Crystal record: LiAgCr2O4 (P63/mmc)

The starting structure is that of AgCoO2 (P63/mmc), with Co replaced by Cr, and the Ag on one of its sites replaced by Li.

Method
VASP relaxed the atoms and the lattice in PBE+U, with PBE PAW potentials (Li_sv, O, Cr_pv, Ag), a 520 eV cutoff, Gaussian smearing of 0.05 eV, U = 3.7 eV on Cr d and 9×9×1 k-points along the computed cell's own vectors. r2SCAN was run once at that geometry, with no U, from the same starting spins. Its potential for Cr has the 3p shell in the core. The spins are collinear and spin–orbit coupling is left out, so no moment has an orbital part. An atom's moment is the part within a sphere round it, so the atoms' moments needn't add up to the cell's. In a test, such moments on V to Ni lay typically 0.2 to 0.4 μB from measured ordered moments. In a test, a search of spin orders like the one below ended with antiparallel spins for three in four known antiferromagnets, and with parallel ones for seven in eight ferromagnets.

Computing times, on virtual CPUs of a shared Intel Xeon server
Method | k-points | Work | Runs | Total CPU time
PBE+U (VASP) | 9×9×1 | 1 cell of 16 atoms, relaxed | 4 | 22 min
r2SCAN (VASP) | 9×9×1 | 1 cell of 16 atoms, fixed geometry | 1 | 23 min
A total includes any relaxation, mostly from another method's geometry, and further runs for band edges, spin states, other properties or references, whose cells and meshes can differ.

A machine-learned potential finds that the relaxed structure, once disturbed, distorts and gains about 66 meV per atom or more. The PBE+U formation energy is against the pure elements, each relaxed by the same method but with no U on Cr. It includes the fitted corrections of Wang et al. (2021) that the Materials Project uses: −0.687 eV for each O and −1.999 eV for each Cr. In a test on known compounds, such values lay typically 0.05 eV per atom from measured enthalpies, and over 0.18 in one case of ten. It doesn't show whether the crystal is stable against other compounds.

Structure
The crystal is hexagonal (P63/mmc). Its 16-atom cell in extended XYZ format, in Å:
16
Lattice="3.0572 0 0 -1.5286 2.6476 0 0 0 23.6282" pbc="T T T"
Li 1.529 0.883 5.907
Li 0 1.765 17.721
O 0 0 9.708
O 0 0 13.92
O 0 0 21.522
O 0 0 2.106
O 1.529 0.883 7.677
O 0 1.765 15.951
O 0 1.765 19.491
O 1.529 0.883 4.137
Cr 0 1.765 8.708
Cr 1.529 0.883 14.92
Cr 1.529 0.883 20.523
Cr 0 1.765 3.106
Ag 0 0 11.814
Ag 0 0 0

Spin moments in μB, in the same order of atoms:
PBE+U: 0.00 0.00 −0.05 −0.05 −0.05 −0.05 −0.03 −0.03 −0.03 −0.03 2.98 2.98 2.98 2.98 0.02 0.02
r2SCAN: 0.00 0.00 −0.02 −0.02 −0.02 −0.02 0.00 0.00 0.00 0.00 2.92 2.92 2.92 2.92 0.02 0.02

Results
Net spin moment of the 16-atom cell: PBE+U gives 12.00 μB, r2SCAN gives 12.00 μB
Formation energy: PBE+U gives −1.964 eV/atom
Volume: PBE+U gives 11.95 Å³ per atom

In PBE+U the state given has parallel spins, and a gap at the computed k-points. Its spins started with sizes of 4 μB on Cr. The crystal was first relaxed from a start with parallel spins, and two other patterns of signs were then tried at that geometry. The first state is the one given. The nearest other had antiparallel spins that cancel, and lay within 1 meV per atom of Cr of it, above or below. So small a difference leaves the true order open. The relaxation kept the symmetry of the atoms and their starting spins. Any distortions of under 0.02 Å were then averaged out.